Relaxed structures: V8Zn

In V8Zn, one V atom in 24 (next to 12 V and 2 Zn) was replaced by Cr or Mo. All runs used one cell of 27 atoms, in which the atoms and the lattice relaxed.

V8Zn (I4/mmm), relaxed in HSE06:
{"group": "I4/mmm", "cell": {"a": 8.781, "c": 3.082}, "sites": [["V", "8h", 0.1725, 0.1725, 0.5], ["V", "8i", 0, 0.3344, 0], ["Zn", "2a", 0, 0, 0]]}

Cr substituting for V (next to 12 V and 2 Zn) in V8Zn (I4/mmm), 1 in 24, relaxed in r2SCAN:
{"group": "Fmm2", "cell": {"a": 9.195, "b": 12.468, "c": 12.48}, "sites": [["Cr", "4a", 0, 0, 0.3396], ["V", "4a", 0, 0, 0.9952], ["V", "8c", 0, 0.1672, 0.833], ["V", "8c", 0, 0.1681, 0.5008], ["V", "8c", 0, 0.1707, 0.1662], ["V", "8d", 0.1639, 0, 0.4954], ["V", "8d", 0.1669, 0, 0.8369], ["V", "16e", 0.1639, 0.1644, 0.3332], ["V", "16e", 0.1666, 0.1668, 0.9995], ["V", "16e", 0.1671, 0.1702, 0.6668], ["Zn", "4a", 0, 0, 0.6672], ["Zn", "8d", 0.1642, 0, 0.1678]]}

Cr substituting for V (next to 12 V and 2 Zn) in V8Zn (I4/mmm), 1 in 24, relaxed in PBEsol:
{"group": "Fmm2", "cell": {"a": 9.09, "b": 12.425, "c": 12.396}, "sites": [["Cr", "4a", 0, 0, 0.6601], ["V", "4a", 0, 0, 0.0047], ["V", "8c", 0, 0.1671, 0.167], ["V", "8c", 0, 0.1677, 0.4996], ["V", "8c", 0, 0.1706, 0.8336], ["V", "8d", 0.1641, 0, 0.5048], ["V", "8d", 0.1668, 0, 0.1627], ["V", "16e", 0.1643, 0.1647, 0.6668], ["V", "16e", 0.1666, 0.1669, 0.0006], ["V", "16e", 0.1671, 0.1704, 0.3333], ["Zn", "4a", 0, 0, 0.3328], ["Zn", "8d", 0.1644, 0, 0.8321]]}

Cr substituting for V (next to 12 V and 2 Zn) in V8Zn (I4/mmm), 1 in 24, relaxed in HSE06 (doubtful: the cells may differ in a second way, such as a distortion that only some of them made, so their differences needn't come from the stated change):
{"group": "Fmm2", "cell": {"a": 9.277, "b": 11.894, "c": 12.857}, "sites": [["Cr", "4a", 0, 0, 0.3363], ["V", "4a", 0, 0, 0.9956], ["V", "8c", 0, 0.1666, 0.5001], ["V", "8c", 0, 0.1678, 0.8345], ["V", "8c", 0, 0.1745, 0.1655], ["V", "8d", 0.1638, 0, 0.4962], ["V", "8d", 0.1673, 0, 0.8365], ["V", "16e", 0.1615, 0.1617, 0.3346], ["V", "16e", 0.1672, 0.1735, 0.6678], ["V", "16e", 0.1674, 0.1663, 0.9977], ["Zn", "4a", 0, 0, 0.6676], ["Zn", "8d", 0.1646, 0, 0.1672]]}

Mo substituting for V (next to 12 V and 2 Zn) in V8Zn (I4/mmm), 1 in 24, relaxed in r2SCAN:
{"group": "Fmm2", "cell": {"a": 9.238, "b": 12.416, "c": 12.635}, "sites": [["Mo", "4a", 0, 0, 0.3333], ["V", "4a", 0, 0, 0.998], ["V", "8c", 0, 0.1674, 0.8336], ["V", "8c", 0, 0.1677, 0.5019], ["V", "8c", 0, 0.169, 0.164], ["V", "8d", 0.1641, 0, 0.8384], ["V", "8d", 0.1671, 0, 0.4972], ["V", "16e", 0.1658, 0.172, 0.6671], ["V", "16e", 0.1671, 0.1666, 0.3337], ["V", "16e", 0.1673, 0.1666, 0.9994], ["Zn", "4a", 0, 0, 0.667], ["Zn", "8d", 0.1724, 0, 0.1651]]}

Mo substituting for V (next to 12 V and 2 Zn) in V8Zn (I4/mmm), 1 in 24, relaxed in PBEsol:
{"group": "Fmm2", "cell": {"a": 9.132, "b": 12.37, "c": 12.554}, "sites": [["Mo", "4a", 0, 0, 0.3336], ["V", "4a", 0, 0, 0.9975], ["V", "8c", 0, 0.1672, 0.8336], ["V", "8c", 0, 0.1676, 0.5018], ["V", "8c", 0, 0.1694, 0.1643], ["V", "8d", 0.1641, 0, 0.8384], ["V", "8d", 0.1673, 0, 0.4971], ["V", "16e", 0.1658, 0.172, 0.667], ["V", "16e", 0.1672, 0.1667, 0.9996], ["V", "16e", 0.1673, 0.1669, 0.3338], ["Zn", "4a", 0, 0, 0.667], ["Zn", "8d", 0.1719, 0, 0.1651]]}

Mo substituting for V (next to 12 V and 2 Zn) in V8Zn (I4/mmm), 1 in 24, relaxed in HSE06 (doubtful: the cells may differ in a second way, such as a distortion that only some of them made, so their differences needn't come from the stated change):
{"group": "Fmm2", "cell": {"a": 9.317, "b": 11.937, "c": 12.92}, "sites": [["Mo", "4a", 0, 0, 0.3334], ["V", "4a", 0, 0, 0.9973], ["V", "8c", 0, 0.1664, 0.8349], ["V", "8c", 0, 0.1683, 0.5008], ["V", "8c", 0, 0.1733, 0.1631], ["V", "8d", 0.1659, 0, 0.8377], ["V", "8d", 0.1661, 0, 0.4982], ["V", "16e", 0.166, 0.1744, 0.6676], ["V", "16e", 0.1668, 0.1663, 0.3348], ["V", "16e", 0.1675, 0.1652, 0.9981], ["Zn", "4a", 0, 0, 0.6679], ["Zn", "8d", 0.17, 0, 0.165]]}
